Cubic TiOsGa2 from first principles

This crystal was modelled from TiOsAl2 (F-43m) by replacing Al by Ga.

The geometry is from r2SCAN (VASP, 450 eV cutoff) under symmetry constraints. Single-point runs followed with PBEsol+SOC (VASP). Values from PBEsol (Quantum ESPRESSO) and the machine-learned potential SevenNet-l3i5 follow a separate relaxation.

Computing times, on virtual CPUs of a shared Intel Xeon server
Method | k-points | One run
r2SCAN (VASP) | 11×11×11 | not given
r2SCAN (GPAW) | 11×11×11 | 1.8 min on 2 CPUs
PBEsol (Quantum ESPRESSO) | 11×11×11 | not given
PBEsol+SOC (VASP) | 11×11×11 | not given
LAK (VASP) | 11×11×11 | not given
HSE06 (VASP) | 10×10×10 | not given
SevenNet-l3i5 | n/a | under 1 s on 1 CPU
PBEsol+DMFT (w2dynamics) | 18×18×18 | not given
One run is the wall time to compute the 4-atom cell from scratch, at fixed geometry with those k-points, plus any analysis of its bands, orbitals and charges, which differs between methods. HSE06 (VASP) takes its exact exchange from every second k-point along each axis. DMFT's k-points and times are for primitive cells, which can have fewer atoms, and one run covers its bands and all the iterations of its loop.

A machine-learned potential finds that this structure, once disturbed, distorts and gains at least 140 meV per atom. The Fermi velocity is from interpolated bands, which at times puts it 10 to 20% too low. The density of states is a broadened average over interpolated bands, and can be 20% or more from the value at the Fermi level itself.

Property | r2SCAN | PBEsol | PBEsol+SOC | SevenNet-l3i5
Formation energy (eV/atom) | −0.256 | −0.215 | n/a | −0.164
Volume per atom (Å³) | 14.54 | 14.39 | n/a | 14.72
Density of states at E_F (states/eV per atom) | 0.13 | 0.17 | 0.18 | n/a
Highest phonon at Γ (cm⁻¹) | n/a | n/a | n/a | 228
Mean Fermi velocity (10⁵ m/s) | n/a | 2.8 | 2.4 | n/a

It has no band gap in r2SCAN. It has none in HSE06 either. Dynamical mean-field theory (PBEsol+DMFT in w2dynamics; U = 3.7 eV and J = 0.57 eV on Ti d) describes the paramagnet at 600 K. Such results depend on U and J. The paramagnet is a Fermi liquid. It has a mass enhancement of 1.1 and no large unscreened d moment.

At 0 K, BEEF-vdW in the program VASP finds no imaginary vibration at the zone centre, though SevenNet-l3i5 finds it unstable against strain.

The crystal is cubic (F-43m). Its primitive cell in fractional coordinates:
a, b, c = 4.349, 4.349, 4.349 Å; α, β, γ = 60°, 60°, 60°
Ga 0.5 0.5 0.5
Ga 0.25 0.25 0.25
Ti 0 0 0
Os 0.75 0.75 0.75